Relaxed structures: YNiZn11

One point defect at a time was put into YNiZn11: Zn vacancy (next to 10 Zn); Ni-on-Zn antisite (next to 10 Zn). The perfect cell has 26 atoms. Its lattice was held, and the atoms relaxed.

YNiZn11 (P-1), relaxed in r2SCAN:
{"group": "P-1", "cell": {"a": 4.996, "b": 6.668, "c": 6.676, "alpha": 81.95, "beta": 68.06, "gamma": 68.0}, "sites": [["Ni", "1b", 0, 0, 0.5], ["Y", "1a", 0, 0, 0], ["Zn", "1c", 0, 0.5, 0], ["Zn", "1e", 0.5, 0.5, 0], ["Zn", "1f", 0.5, 0, 0.5], ["Zn", "2i", 0.0099, 0.6546, 0.3584], ["Zn", "2i", 0.2761, 0.2148, 0.2215], ["Zn", "2i", 0.3351, 0.6547, 0.6418], ["Zn", "2i", 0.491, 0.7851, 0.2215]]}

YNiZn11 (P-1), relaxed in PBEsol:
{"group": "P-1", "cell": {"a": 4.975, "b": 6.635, "c": 6.636, "alpha": 81.93, "beta": 68.0, "gamma": 67.98}, "sites": [["Ni", "1b", 0, 0, 0.5], ["Y", "1a", 0, 0, 0], ["Zn", "1c", 0, 0.5, 0], ["Zn", "1e", 0.5, 0.5, 0], ["Zn", "1f", 0.5, 0, 0.5], ["Zn", "2i", 0.0096, 0.6553, 0.3578], ["Zn", "2i", 0.2772, 0.2141, 0.2204], ["Zn", "2i", 0.3355, 0.6552, 0.6421], ["Zn", "2i", 0.4912, 0.786, 0.2203]]}

A neutral Zn vacancy (next to 10 Zn) in YNiZn11 (P-1), 26-atom cell, relaxed in r2SCAN:
25
Lattice="2.4979 -6.1829 -0.0028 2.5014 0 6.1894 -7.4937 -6.1829 0.0085" pbc="T T T"
Zn -1.394 -9.204 0.005
Y -2.521 -6.12 0.008
Zn -1.249 -3.091 0.001
Zn -5.082 -4.797 1.333
Zn -4.951 -7.581 1.354
Zn -0.05 -7.515 1.365
Zn -0.018 -4.852 1.365
Zn -4.912 -10.227 2.194
Zn -2.422 -8.298 2.229
Zn -2.396 -4.035 2.238
Zn 0.104 -2.161 2.203
Ni -6.259 -6.188 3.05
Zn -3.745 -6.183 3.1
Zn 1.251 -6.183 3.095
Ni -1.232 -6.178 3.151
Zn -2.57 -10.251 3.969
Zn -0.08 -8.322 4.004
Zn -0.1 -4.022 3.989
Zn 2.399 -2.148 3.955
Zn 2.52 -7.514 4.824
Zn 2.551 -4.851 4.825
Zn -2.539 -4.785 4.846
Zn -2.408 -7.569 4.868
Zn -3.598 -9.344 6.193
Y 2.525 -0.063 6.184

A neutral Zn vacancy (next to 10 Zn) in YNiZn11 (P-1), 26-atom cell, relaxed in PBEsol:
25
Lattice="2.4874 -6.1507 -0.0025 2.4918 0 6.1501 -7.4621 -6.1507 0.0074" pbc="T T T"
Zn -6.064 -9.305 0.006
Zn -1.398 -9.147 0.001
Y -2.511 -6.087 0.006
Zn -1.244 -3.075 0.001
Zn -4.924 -7.538 1.337
Zn -5.06 -4.778 1.315
Zn -0.051 -7.473 1.353
Zn -0.02 -4.83 1.351
Zn -4.881 -10.175 2.176
Zn -2.425 -8.254 2.208
Zn -2.396 -4.016 2.216
Zn 0.103 -2.147 2.184
Ni -6.228 -6.159 3.032
Zn -3.729 -6.151 3.08
Zn 1.246 -6.151 3.075
Ni -1.229 -6.142 3.128
Zn -2.545 -10.198 3.95
Zn 2.4 -2.135 3.936
Zn -0.089 -8.277 3.981
Zn -0.099 -4.004 3.968
Zn -2.398 -7.523 4.845
Zn 2.512 -7.471 4.799
Zn -2.534 -4.763 4.823
Zn 2.543 -4.828 4.797
Y 2.515 -0.064 6.146

A neutral Ni-on-Zn antisite (next to 10 Zn) in YNiZn11 (P-1), 26-atom cell, relaxed in r2SCAN:
26
Lattice="2.4979 -6.1829 -0.0028 2.5014 0 6.1894 -7.4937 -6.1829 0.0085" pbc="T T T"
Zn -6.197 -9.314 0.023
Ni -3.747 -9.274 0.004
Y 2.503 -6.183 0.018
Zn -1.249 -3.091 0.001
Zn -4.984 -7.538 1.343
Zn -0.046 -7.533 1.409
Zn -0.032 -4.872 1.36
Zn -5.037 -4.824 1.357
Zn -4.843 -10.198 2.183
Zn -2.506 -8.334 2.152
Zn -2.396 -4.052 2.212
Zn 0.093 -2.13 2.22
Ni -6.225 -6.183 3.093
Zn -3.745 -6.183 3.1
Ni -1.265 -6.183 3.108
Zn 1.251 -6.183 3.095
Zn -2.486 -10.214 4.046
Zn -0.15 -8.35 4.015
Zn -0.09 -4.053 3.972
Zn 2.399 -2.131 3.98
Zn -2.453 -7.541 4.844
Zn 2.533 -7.494 4.829
Zn 2.547 -4.832 4.78
Zn -2.506 -4.828 4.858
Zn 1.205 -9.235 6.175
Y -0.002 -6.183 6.171

A neutral Ni-on-Zn antisite (next to 10 Zn) in YNiZn11 (P-1), 26-atom cell, relaxed in PBEsol:
26
Lattice="2.4874 -6.1507 -0.0025 2.4918 0 6.1501 -7.4621 -6.1507 0.0074" pbc="T T T"
Zn -6.173 -9.265 0.023
Ni -3.731 -9.226 0.004
Y 2.493 -6.151 0.018
Zn -1.244 -3.075 0.001
Zn -4.963 -7.49 1.327
Zn -0.031 -4.854 1.341
Zn -5.015 -4.804 1.343
Zn -0.045 -7.492 1.394
Zn -2.497 -8.287 2.135
Zn -4.829 -10.15 2.165
Zn -2.389 -4.034 2.194
Zn 0.091 -2.115 2.203
Ni -6.199 -6.15 3.073
Zn -3.729 -6.151 3.08
Ni -1.259 -6.151 3.087
Zn 1.246 -6.151 3.075
Zn -0.087 -4.035 3.95
Zn -2.473 -10.165 4.023
Zn -0.141 -8.302 3.992
Zn 2.393 -2.117 3.959
Zn -2.442 -7.497 4.817
Zn 2.523 -7.447 4.809
Zn -2.495 -4.811 4.833
Zn 2.536 -4.81 4.756
Zn 1.202 -9.187 6.135
Y -0.001 -6.151 6.132
